Relaxed structures: TiSnPt2S8

A uniaxial stress strained TiSnPt2S8 along [001]. Positive strain is tensile. Indices refer to the conventional cell of the ordered crystal (C2/m). The atoms and the rest of the lattice relaxed, so that the only stress is the imposed one.

TiSnPt2S8 (C2/m), unstable to distortion according to a learned potential, relaxed in r2SCAN (VASP):
{"group": "C2/m", "cell": {"a": 11.85, "b": 7.137, "c": 7.172, "beta": 123.52}, "sites": [["Pt", "4e", 0.25, 0.25, 0], ["S", "4i", 0.2448, 0.5, 0.2168], ["S", "4i", 0.2477, 0, 0.2232], ["S", "8j", 0.0062, 0.2463, 0.7674], ["Sn", "2c", 0, 0, 0.5], ["Ti", "2a", 0, 0, 0]]}

TiSnPt2S8 (C2/m), unstable to distortion according to a learned potential, relaxed in PBEsol (VASP):
{"group": "C2/m", "cell": {"a": 11.552, "b": 7.101, "c": 7.105, "beta": 122.91}, "sites": [["Pt", "4e", 0.25, 0.25, 0], ["S", "4i", 0.2407, 0.5, 0.2132], ["S", "4i", 0.2496, 0.5, 0.7739], ["S", "8j", 0.0035, 0.2482, 0.7669], ["Sn", "2c", 0, 0, 0.5], ["Ti", "2a", 0, 0, 0]]}

TiSnPt2S8 (C2/m), -0.8% uniaxial strain along [001], relaxed in r2SCAN (VASP):
{"group": "C2/m", "cell": {"a": 11.846, "b": 7.139, "c": 7.113, "beta": 123.2}, "sites": [["Pt", "4e", 0.25, 0.25, 0], ["S", "4i", 0.2453, 0.5, 0.2192], ["S", "4i", 0.247, 0, 0.2242], ["S", "8j", 0.0071, 0.2473, 0.7682], ["Sn", "2c", 0, 0, 0.5], ["Ti", "2a", 0, 0, 0]]}

TiSnPt2S8 (C2/m), -0.8% uniaxial strain along [001], relaxed in PBEsol (VASP):
{"group": "C2/m", "cell": {"a": 11.554, "b": 7.101, "c": 7.048, "beta": 122.58}, "sites": [["Pt", "4e", 0.25, 0.25, 0], ["S", "4i", 0.2413, 0.5, 0.2157], ["S", "4i", 0.2495, 0, 0.2271], ["S", "8j", 0.0044, 0.2492, 0.7676], ["Sn", "2c", 0, 0, 0.5], ["Ti", "2a", 0, 0, 0]]}

TiSnPt2S8 (C2/m), +0.8% uniaxial strain along [001], relaxed in r2SCAN (VASP):
{"group": "C2/m", "cell": {"a": 11.854, "b": 7.136, "c": 7.228, "beta": 123.84}, "sites": [["Pt", "4e", 0.25, 0.25, 0], ["S", "4i", 0.2443, 0.5, 0.2146], ["S", "4i", 0.2485, 0, 0.2222], ["S", "8j", 0.0054, 0.2454, 0.7668], ["Sn", "2c", 0, 0, 0.5], ["Ti", "2a", 0, 0, 0]]}

TiSnPt2S8 (C2/m), +0.8% uniaxial strain along [001], relaxed in PBEsol (VASP):
{"group": "C2/m", "cell": {"a": 11.555, "b": 7.101, "c": 7.161, "beta": 123.24}, "sites": [["Pt", "4e", 0.25, 0.25, 0], ["S", "4i", 0.2402, 0.5, 0.2109], ["S", "4i", 0.2487, 0.5, 0.7749], ["S", "8j", 0.0026, 0.2471, 0.7662], ["Sn", "2c", 0, 0, 0.5], ["Ti", "2a", 0, 0, 0]]}

TiSnPt2S8 (C2/m), +1.6% uniaxial strain along [001], relaxed in r2SCAN (VASP):
{"group": "C2/m", "cell": {"a": 11.857, "b": 7.135, "c": 7.285, "beta": 124.16}, "sites": [["Pt", "4e", 0.25, 0.25, 0], ["S", "4i", 0.2437, 0.5, 0.2124], ["S", "4i", 0.2492, 0, 0.2212], ["S", "8j", 0.0046, 0.2444, 0.7661], ["Sn", "2c", 0, 0, 0.5], ["Ti", "2a", 0, 0, 0]]}

TiSnPt2S8 (C2/m), +1.6% uniaxial strain along [001], relaxed in PBEsol (VASP):
{"group": "C2/m", "cell": {"a": 11.557, "b": 7.1, "c": 7.218, "beta": 123.56}, "sites": [["Pt", "4e", 0.25, 0.25, 0], ["S", "4i", 0.2396, 0.5, 0.2086], ["S", "4i", 0.2479, 0.5, 0.7759], ["S", "8j", 0.0017, 0.2461, 0.7655], ["Sn", "2c", 0, 0, 0.5], ["Ti", "2a", 0, 0, 0]]}

TiSnPt2S8 (C2/m), +1.6% uniaxial strain along [001], other dimensions held, relaxed in r2SCAN (VASP):
{"group": "C2/m", "cell": {"a": 11.906, "b": 7.137, "c": 7.285, "beta": 123.93}, "sites": [["Pt", "4e", 0.25, 0.25, 0], ["S", "4i", 0.2448, 0.5, 0.2136], ["S", "4i", 0.2479, 0, 0.22], ["S", "8j", 0.006, 0.2446, 0.7675], ["Sn", "2c", 0, 0, 0.5], ["Ti", "2a", 0, 0, 0]]}

TiSnPt2S8 (C2/m), +1.6% uniaxial strain along [001], other dimensions held, relaxed in PBEsol (VASP):
{"group": "C2/m", "cell": {"a": 11.607, "b": 7.101, "c": 7.218, "beta": 123.32}, "sites": [["Pt", "4e", 0.25, 0.25, 0], ["S", "4i", 0.2407, 0.5, 0.2099], ["S", "4i", 0.2494, 0.5, 0.7772], ["S", "8j", 0.0033, 0.2463, 0.767], ["Sn", "2c", 0, 0, 0.5], ["Ti", "2a", 0, 0, 0]]}
